Magnetic moments of LaMn2PbO6 (R32)

The starting structure is that of SrLaFe2O6 (R32), with Fe replaced by Mn, and Sr replaced by Pb.

VASP relaxed the atoms and the lattice in PBE+U, with PBE PAW potentials (O, Mn_pv, La, Pb_d), a 520 eV cutoff, Gaussian smearing of 0.05 eV, U = 3.9 eV on Mn d and 5×5×5 k-points along the computed cell's own vectors. r2SCAN was run once at that geometry, with no U, from the same starting spins. The spins are collinear and spin–orbit coupling is left out, so no moment has an orbital part. An atom's moment is the part within a sphere round it, so the atoms' moments needn't add up to the cell's. In a test, such moments on V to Ni lay typically 0.2 to 0.4 μB from measured ordered moments. In a test, a search of spin orders like the one below ended with antiparallel spins for three in four known antiferromagnets, and with parallel ones for seven in eight ferromagnets.

Computing times, on virtual CPUs of a shared Intel Xeon server
Method | k-points | Work | Runs | Total CPU time
PBE+U (VASP) | 5×5×5 | 1 cell of 10 atoms, relaxed | 6 | 74 min
r2SCAN (VASP) | 5×5×5 | 1 cell of 10 atoms, fixed geometry | 1 | 8.4 min
A total includes any relaxation, mostly from another method's geometry, and further runs for band edges, spin states, other properties or references, whose cells and meshes can differ.

In a metal, r2SCAN tends to overstate moments. The PBE+U formation energy is against the pure elements, each relaxed by the same method but with no U on Mn. It includes the fitted corrections of Wang et al. (2021) that the Materials Project uses: −0.687 eV for each O and −1.668 eV for each Mn. In a test on known compounds, such values lay typically 0.05 eV per atom from measured enthalpies, and over 0.18 in one case of ten. It doesn't show whether the crystal is stable against other compounds.

The crystal is trigonal (R32). Its 10-atom cell in POSCAR format:
LaMn2PbO6
1.0
2.7969 1.6148 4.4943
-2.7969 1.6148 4.4943
0 -3.2296 4.4943
O Mn La Pb
6 2 1 1
Direct
0.4493 0.5507 0
0.5507 0 0.4493
0 0.4493 0.5507
0.9383 0.5 0.0617
0.5 0.0617 0.9383
0.0617 0.9383 0.5
0.2499 0.2499 0.2499
0.7501 0.7501 0.7501
0.5 0.5 0.5
0 0 0

Spin moments in μB, in the same order of atoms:
PBE+U: −0.10 −0.10 −0.10 −0.08 −0.08 −0.08 3.70 3.70 0.02 −0.03
r2SCAN: −0.01 −0.01 −0.01 −0.01 −0.01 −0.01 3.41 3.41 0.02 0.01

Net spin moment of the 10-atom cell: PBE+U gives 7.00 μB, r2SCAN gives 7.00 μB
Formation energy: PBE+U gives −2.342 eV/atom
Volume: PBE+U gives 12.18 Å³ per atom

In PBE+U the state given has parallel spins, and no gap or one of under 0.1 eV. Its spins started with sizes of 5 μB on Mn. The crystal was first relaxed from a start with parallel spins, and two other patterns of signs were then tried at that geometry. The first state is the one given. The nearest other had antiparallel spins that cancel, and lay 84 meV per atom of Mn above it. An order that wasn't tried may lie lower. The relaxation kept the symmetry of the atoms and their starting spins. Any distortions of under 0.02 Å were then averaged out.

The measured saturation moment per atom is 0.63 μB (Huang et al., 2001; on samples of about this composition whose sites are disordered; it includes the orbital moment), while PBE+U gives 0.70 μB.